Relaxed structures: KAlO2

Superlattices of KAlO2 and AuAlO2 were built with (0001) interfaces. Each has n planes of K and then n of Au, and n was varied. Indices refer to the conventional cell of the ordered crystal (P63/mmc). Each stands free: its atoms and lattice relaxed, so the two kinds of layer share one in-plane lattice. The two pure crystals are given unstrained, in the same structure.

KAuAl2O4 (P-6m2), 1 + 1 superlattice, unstable to distortion according to a learned potential, relaxed in PBEsol (VASP):
{"group": "P-6m2", "cell": {"a": 2.887, "c": 12.094}, "sites": [["Al", "2i", "2/3", "1/3", 0.2519], ["Au", "1a", 0, 0, 0], ["K", "1d", "1/3", "2/3", 0.5], ["O", "2g", 0, 0, 0.3357], ["O", "2h", "1/3", "2/3", 0.1739]]}

KAuAl2O4 (P-3m1), 2 + 2 superlattice, unstable to distortion according to a learned potential, relaxed in PBEsol (VASP):
{"group": "P-3m1", "cell": {"a": 2.887, "c": 24.192}, "sites": [["Al", "1a", 0, 0, 0], ["Al", "1b", 0, 0, 0.5], ["Al", "2c", 0, 0, 0.2524], ["Au", "2d", "1/3", "2/3", 0.8737], ["K", "2d", "1/3", "2/3", 0.3764], ["O", "2d", "1/3", "2/3", 0.0396], ["O", "2d", "1/3", "2/3", 0.2134], ["O", "2d", "1/3", "2/3", 0.5413], ["O", "2d", "1/3", "2/3", 0.7057]]}

AuAlO2 (P63/mmc), unstable to distortion according to a learned potential, relaxed in r2SCAN (VASP):
{"group": "P6_3/mmc", "cell": {"a": 2.841, "c": 12.412}, "sites": [["Al", "2a", 0, 0, 0], ["Au", "2c", "1/3", "2/3", 0.25], ["O", "4f", "1/3", "2/3", 0.5778]]}

AuAlO2 (P63/mmc), unstable to distortion according to a learned potential, relaxed in PBEsol (VASP):
{"group": "P6_3/mmc", "cell": {"a": 2.837, "c": 12.361}, "sites": [["Al", "2a", 0, 0, 0], ["Au", "2c", "1/3", "2/3", 0.25], ["O", "4f", "1/3", "2/3", 0.5787]]}
